Relaxed structures: Ru2Al3

In Ru2Al3, every Ru atom was replaced by Mo or Os. Each began in the structure of Ru2Al3, and the atoms and the lattice relaxed within its symmetry.

Ru2Al3 (I4/mmm), relaxed in PBE (VASP):
{"group": "I4/mmm", "cell": {"a": 3.099, "c": 14.371}, "sites": [["Al", "2a", 0, 0, 0], ["Al", "4e", 0, 0, 0.1941], ["Ru", "4e", 0, 0, 0.3943]]}

Os2Al3 (I4/mmm), relaxed in PBE (VASP):
{"group": "I4/mmm", "cell": {"a": 3.129, "c": 14.26}, "sites": [["Al", "2a", 0, 0, 0], ["Al", "4e", 0, 0, 0.1962], ["Os", "4e", 0, 0, 0.3933]]}

Mo2Al3 (I4/mmm), held on the lattice of Ru2Al3, relaxed in PBE (VASP):
{"group": "I4/mmm", "cell": {"a": 3.099, "c": 14.371}, "sites": [["Al", "2a", 0, 0, 0], ["Al", "4e", 0, 0, 0.1981], ["Mo", "4e", 0, 0, 0.4021]]}
